Relaxed structures: Y2VO5

In Y2VO5, one V atom in 4 was replaced by Cr, Fe or In. All runs used one cell of 32 atoms, in which the atoms and the lattice relaxed.

Y2VO5 (C2/c), spin-polarized, relaxed in HSE06:
{"group": "C2/c", "cell": {"a": 15.04, "b": 6.851, "c": 10.295, "beta": 121.79}, "sites": [["O", "8f", 0.0188, 0.1025, 0.4007], ["O", "8f", 0.0804, 0.4933, 0.1417], ["O", "8f", 0.1125, 0.1948, 0.8116], ["O", "8f", 0.1933, 0.1571, 0.1685], ["O", "8f", 0.2067, 0.4267, 0.4512], ["V", "8f", 0.1853, 0.4036, 0.8072], ["Y", "8f", 0.0326, 0.2381, 0.9574], ["Y", "8f", 0.1354, 0.1362, 0.3352]]}

Cr substituting for V in Y2VO5 (C2/c), 1 in 4, spin-polarized, relaxed in HSE06:
32
Lattice="0.0016 -6.8407 0.0009 -7.515 3.4221 -0.0388 -2.0132 3.4219 -8.7748" pbc="T T T"
Y -2.71 -1.79 -8.398
O -5.397 0.519 -8.366
O -2.833 2.709 -7.897
O -9.008 3.408 -7.595
Y -4.961 2.509 -7.352
O -7.552 -1.055 -7.313
O -4.732 -2.069 -7.148
V -5.857 -0.644 -7.107
Cr -8.435 2.753 -6.079
O -2.046 -2.066 -6.018
O -6.747 2.373 -5.922
Y -1.825 2.494 -5.83
O -5.189 0.062 -5.653
O -3.937 2.738 -5.277
Y -4.042 -1.776 -4.772
O -1.446 0.468 -4.826
O -8.155 -0.533 -3.98
Y -5.484 1.801 -4.047
O -5.6 -2.712 -3.544
O -4.329 -0.031 -3.171
Y -7.715 4.319 -2.978
O -2.79 -2.349 -2.914
O -7.485 2.065 -2.801
V -1.102 -2.775 -2.689
V -3.663 0.671 -1.712
O -4.787 2.095 -1.675
Y -4.579 -2.48 -1.471
O -1.969 1.077 -1.49
O -0.449 -3.445 -1.215
O -6.69 -2.733 -0.917
O -4.139 -0.489 -0.46
Y -6.775 1.778 -0.389

Cr substituting for V in Y2VO5 (C2/c), 1 in 4, spin-polarized, relaxed in PBEsol:
32
Lattice="-0.0069 -6.7591 0.0111 -7.4806 3.372 -0.0708 -2.0328 3.3917 -8.6916" pbc="T T T"
O -5.367 0.508 -8.373
Y -2.737 -1.749 -8.281
O -2.861 2.676 -7.864
O -9.125 3.489 -7.446
O -7.513 -1.054 -7.296
Y -4.955 2.444 -7.257
V -5.83 -0.621 -7.102
O -4.74 -2.07 -7.033
O -2.059 -2.099 -6.017
Cr -8.443 2.692 -5.999
O -6.748 2.358 -5.849
Y -1.847 2.352 -5.832
O -5.105 0.152 -5.676
O -3.918 2.701 -5.218
Y -4.021 -1.741 -4.763
O -1.53 0.41 -4.67
O -8.117 -0.528 -4.052
Y -5.473 1.781 -4.003
O -5.604 -2.663 -3.547
O -4.411 -0.115 -3.076
Y -7.698 -2.45 -2.931
O -2.755 -2.296 -2.912
V -1.074 -2.745 -2.719
O -7.457 2.07 -2.735
V -3.682 0.667 -1.661
O -4.752 2.122 -1.741
Y -4.581 -2.382 -1.514
O -1.995 1.074 -1.436
O -0.357 -3.502 -1.287
O -6.654 -2.7 -0.9
O -4.182 -0.446 -0.386
Y -6.734 1.739 -0.447

Cr substituting for V in Y2VO5 (C2/c), 1 in 4, spin-polarized, relaxed in r2SCAN:
32
Lattice="-0.0101 -6.814 0.0106 -7.518 3.3959 -0.0599 -2.0288 3.4176 -8.7543" pbc="T T T"
Y -2.744 -1.765 -8.355
O -5.376 0.508 -8.407
O -2.857 2.696 -7.91
O -9.113 3.473 -7.52
O -7.55 -1.065 -7.321
Y -4.971 2.476 -7.32
O -4.755 -2.079 -7.098
V -5.859 -0.628 -7.131
O -2.06 -2.096 -6.033
Cr -8.478 2.718 -6.048
O -6.78 2.366 -5.906
Y -1.843 2.411 -5.852
O -5.138 0.128 -5.697
O -3.935 2.721 -5.256
Y -4.048 -1.758 -4.779
O -1.513 0.424 -4.735
O -8.152 -0.531 -4.044
Y -5.5 1.787 -4.035
O -5.628 -2.694 -3.56
O -4.419 -0.099 -3.112
Y -7.732 -2.485 -2.955
O -2.778 -2.317 -2.915
O -7.494 2.07 -2.77
V -1.092 -2.768 -2.71
V -3.689 0.664 -1.686
O -4.779 2.119 -1.725
Y -4.601 -2.427 -1.501
O -1.996 1.085 -1.469
O -0.374 -3.506 -1.271
O -6.693 -2.728 -0.901
O -4.2 -0.458 -0.407
Y -6.763 1.75 -0.43

Fe substituting for V in Y2VO5 (C2/c), 1 in 4, spin-polarized, relaxed in HSE06:
32
Lattice="0.0017 -6.8346 -0.0056 -7.5389 3.4194 -0.0151 -1.9962 3.4106 -8.7783" pbc="T T T"
Y -2.665 -1.747 -8.366
O -5.401 0.557 -8.313
O -2.855 2.73 -7.925
O -9.144 3.5 -7.589
O -7.558 -1.039 -7.35
Y -4.966 2.552 -7.33
O -4.737 -2.042 -7.227
V -5.883 -0.637 -7.061
O -2.086 -2.136 -5.999
Fe -8.444 2.757 -6.031
O -6.648 2.339 -5.914
Y -1.81 2.428 -5.879
O -5.239 -0.08 -5.536
O -3.938 2.697 -5.284
Y -3.989 -1.858 -4.793
O -1.398 0.554 -4.718
Y -5.553 1.796 -4.115
O -8.023 -0.434 -4.036
O -5.562 -2.737 -3.488
O -4.152 0.041 -3.177
Y -7.688 -2.463 -2.961
V -1.09 -2.762 -2.818
O -2.796 -2.349 -2.838
O -7.467 2.078 -2.732
V -3.709 0.663 -1.694
O -4.763 2.023 -1.575
O -2.066 1.012 -1.535
Y -4.591 -2.552 -1.414
O -0.492 -3.526 -1.315
O -6.698 -2.712 -0.883
O -4.203 -0.455 -0.518
Y -6.921 1.727 -0.367

Fe substituting for V in Y2VO5 (C2/c), 1 in 4, spin-polarized, relaxed in PBEsol:
32
Lattice="-0.006 -6.7645 0.0122 -7.4902 3.3757 -0.0385 -1.9974 3.3961 -8.7101" pbc="T T T"
Y -2.657 -1.741 -8.264
O -5.315 0.504 -8.318
O -2.85 2.708 -7.887
O -9.155 3.56 -7.487
O -7.487 -1.003 -7.286
Y -4.968 2.504 -7.276
O -4.732 -2.026 -7.129
V -5.815 -0.615 -7.058
O -2.093 -2.134 -5.997
Fe -8.416 2.723 -5.978
Y -1.839 2.34 -5.858
O -6.628 2.342 -5.842
O -5.193 0.02 -5.57
O -3.916 2.686 -5.239
Y -3.961 -1.786 -4.76
O -1.504 0.501 -4.609
O -8.019 -0.438 -4.063
Y -5.489 1.8 -4.038
O -5.564 -2.677 -3.49
O -4.284 -0.077 -3.123
Y -7.69 -2.413 -2.922
O -2.74 -2.344 -2.864
V -1.042 -2.729 -2.771
O -7.455 2.078 -2.71
V -3.677 0.651 -1.676
O -4.755 2.068 -1.637
Y -4.579 -2.445 -1.464
O -1.999 1.013 -1.44
O -0.414 -3.531 -1.345
O -6.647 -2.696 -0.865
O -4.222 -0.449 -0.417
Y -6.797 1.724 -0.398

In substituting for V in Y2VO5 (C2/c), 1 in 4, spin-polarized, relaxed in HSE06:
32
Lattice="-0.0361 -6.894 0.0447 -7.5789 3.4074 -0.088 -2.0485 3.4931 -8.8546" pbc="T T T"
Y -2.853 -1.793 -8.392
O -5.484 0.459 -8.393
O -2.872 2.8 -7.969
O -9.331 3.489 -7.916
Y -5.011 2.501 -7.457
O -7.692 -1.104 -7.385
O -4.899 -2.135 -7.206
V -5.987 -0.694 -7.131
In -8.472 2.868 -6.189
O -2.271 -2.067 -6.015
O -6.594 2.292 -5.967
Y -1.907 -4.264 -5.86
O -5.333 -0.094 -5.631
O -3.967 2.72 -5.326
Y -4.171 -1.851 -4.812
O -1.37 0.829 -4.698
O -8.089 -0.245 -4.117
Y -5.491 1.783 -4.14
O -5.674 -2.78 -3.481
O -4.296 -0.063 -3.241
Y -7.791 -2.395 -2.949
O -2.762 -2.438 -2.892
V -1.079 -2.671 -2.789
O -7.656 2.147 -2.827
V -3.687 0.604 -1.752
O -4.872 2.002 -1.683
O -2.004 1.056 -1.486
O -0.599 -3.498 -1.416
Y -4.663 -2.626 -1.414
O -6.775 -2.746 -0.877
O -4.128 -0.613 -0.521
Y -6.872 1.736 -0.39

In substituting for V in Y2VO5 (C2/c), 1 in 4, spin-polarized, relaxed in PBEsol:
32
Lattice="-0.0251 -6.7997 0.0283 -7.5814 3.3727 -0.074 -2.0477 3.4283 -8.7399" pbc="T T T"
Y -2.831 -1.721 -8.316
O -5.399 0.409 -8.331
O -2.88 2.784 -7.906
O -1.839 0.194 -7.625
O -7.64 -1.072 -7.317
Y -4.968 2.432 -7.336
O -4.895 -2.118 -7.146
V -5.952 -0.691 -7.066
In -8.469 2.806 -6.06
O -2.273 -2.085 -5.985
O -6.584 2.247 -5.897
Y -1.868 2.516 -5.854
O -5.314 -0.08 -5.572
O -3.972 2.655 -5.254
Y -4.126 -1.848 -4.751
O -1.449 0.763 -4.563
O -8.023 -0.25 -4.159
Y -5.543 1.757 -4.042
O -5.665 -2.744 -3.459
O -4.336 -0.096 -3.158
O -2.808 -2.388 -2.853
Y -7.766 -2.294 -2.904
V -1.082 -2.645 -2.818
O -7.582 2.148 -2.754
V -3.717 0.592 -1.686
O -4.846 1.996 -1.632
O -2.042 1.002 -1.458
O -0.512 -3.553 -1.43
Y -4.648 -2.558 -1.431
O -6.744 -2.679 -0.846
O -4.192 -0.565 -0.442
Y -6.922 1.735 -0.447

In substituting for V in Y2VO5 (C2/c), 1 in 4, spin-polarized, relaxed in r2SCAN:
32
Lattice="-0.029 -6.8748 0.0366 -7.5889 3.4055 -0.1015 -2.0744 3.4753 -8.828" pbc="T T T"
Y -2.897 -1.775 -8.369
O -5.473 0.423 -8.442
O -2.891 2.799 -7.956
O -9.412 3.53 -7.887
O -7.691 -1.128 -7.383
Y -5.012 2.431 -7.406
O -4.932 -2.173 -7.154
V -5.983 -0.698 -7.154
In -8.494 2.881 -6.193
O -2.279 -2.065 -6.024
Y -1.908 -4.262 -5.856
O -6.634 2.258 -5.944
O -5.232 -0.022 -5.702
O -3.976 2.698 -5.295
Y -4.181 -1.842 -4.826
O -1.423 0.813 -4.653
O -8.046 -0.213 -4.171
Y -5.519 1.758 -4.117
O -5.709 -2.776 -3.518
O -4.415 -0.155 -3.153
Y -7.805 -2.353 -2.957
O -2.761 -2.442 -2.921
V -1.067 -2.665 -2.804
O -7.663 2.163 -2.798
V -3.726 0.599 -1.71
O -4.874 2.036 -1.72
Y -4.673 -2.564 -1.464
O -2.037 1.049 -1.477
O -0.582 -3.537 -1.438
O -6.776 -2.709 -0.883
O -4.16 -0.592 -0.455
Y -6.875 1.756 -0.423
